Relaxed structures: Pt2CuGa

In Pt2CuGa, every Pt atom was replaced by Ni or Pd. Each began in the structure of Pt2CuGa, and the atoms and the lattice relaxed within its symmetry.

Pt2CuGa (P4/mmm), relaxed in r2SCAN+rVV10 (our DFT code):
{"group": "P4/mmm", "cell": {"a": 3.951, "c": 3.537}, "sites": [["Cu", "1a", 0, 0, 0], ["Ga", "1c", 0.5, 0.5, 0], ["Pt", "2e", 0, 0.5, 0.5]]}

Pt2CuGa (P4/mmm), relaxed in HSE12s (our DFT code):
{"group": "P4/mmm", "cell": {"a": 3.99, "c": 3.508}, "sites": [["Cu", "1a", 0, 0, 0], ["Ga", "1c", 0.5, 0.5, 0], ["Pt", "2e", 0, 0.5, 0.5]]}

Ni2CuGa (P4/mmm), relaxed in AM05 (VASP):
{"group": "P4/mmm", "cell": {"a": 3.658, "c": 3.352}, "sites": [["Cu", "1a", 0, 0, 0], ["Ga", "1c", 0.5, 0.5, 0], ["Ni", "2e", 0, 0.5, 0.5]]}

Ni2CuGa (P4/mmm), relaxed in r2SCAN+rVV10 (our DFT code):
{"group": "P4/mmm", "cell": {"a": 3.659, "c": 3.344}, "sites": [["Cu", "1a", 0, 0, 0], ["Ga", "1c", 0.5, 0.5, 0], ["Ni", "2e", 0, 0.5, 0.5]]}

Ni2CuGa (P4/mmm), relaxed in HSE12s (our DFT code):
{"group": "P4/mmm", "cell": {"a": 3.765, "c": 3.225}, "sites": [["Cu", "1a", 0, 0, 0], ["Ga", "1c", 0.5, 0.5, 0], ["Ni", "2e", 0, 0.5, 0.5]]}

Pd2CuGa (P4/mmm), relaxed in AM05 (VASP):
{"group": "P4/mmm", "cell": {"a": 3.949, "c": 3.461}, "sites": [["Cu", "1a", 0, 0, 0], ["Ga", "1c", 0.5, 0.5, 0], ["Pd", "2e", 0, 0.5, 0.5]]}

Pd2CuGa (P4/mmm), relaxed in r2SCAN+rVV10 (our DFT code):
{"group": "P4/mmm", "cell": {"a": 3.965, "c": 3.454}, "sites": [["Cu", "1a", 0, 0, 0], ["Ga", "1c", 0.5, 0.5, 0], ["Pd", "2e", 0, 0.5, 0.5]]}

Pd2CuGa (P4/mmm), relaxed in HSE12s (our DFT code):
{"group": "P4/mmm", "cell": {"a": 4.034, "c": 3.412}, "sites": [["Cu", "1a", 0, 0, 0], ["Ga", "1c", 0.5, 0.5, 0], ["Pd", "2e", 0, 0.5, 0.5]]}

Ni2CuGa (P4/mmm), held on the lattice of Pt2CuGa, spin-polarized, relaxed in r2SCAN (our DFT code):
{"group": "P4/mmm", "cell": {"a": 3.965, "c": 3.551}, "sites": [["Cu", "1a", 0, 0, 0], ["Ga", "1c", 0.5, 0.5, 0], ["Ni", "2e", 0, 0.5, 0.5]]}

Ni2CuGa (P4/mmm), held on the lattice of Pt2CuGa, spin-polarized, relaxed in PBEsol (our DFT code):
{"group": "P4/mmm", "cell": {"a": 3.94, "c": 3.551}, "sites": [["Cu", "1a", 0, 0, 0], ["Ga", "1c", 0.5, 0.5, 0], ["Ni", "2e", 0, 0.5, 0.5]]}

Ni2CuGa (P4/mmm), held on the lattice of Pt2CuGa, spin-polarized, relaxed in AM05 (VASP):
{"group": "P4/mmm", "cell": {"a": 3.933, "c": 3.546}, "sites": [["Cu", "1a", 0, 0, 0], ["Ga", "1c", 0.5, 0.5, 0], ["Ni", "2e", 0, 0.5, 0.5]]}

Ni2CuGa (P4/mmm), held on the lattice of Pt2CuGa, spin-polarized, relaxed in r2SCAN+rVV10 (our DFT code):
{"group": "P4/mmm", "cell": {"a": 3.951, "c": 3.537}, "sites": [["Cu", "1a", 0, 0, 0], ["Ga", "1c", 0.5, 0.5, 0], ["Ni", "2e", 0, 0.5, 0.5]]}
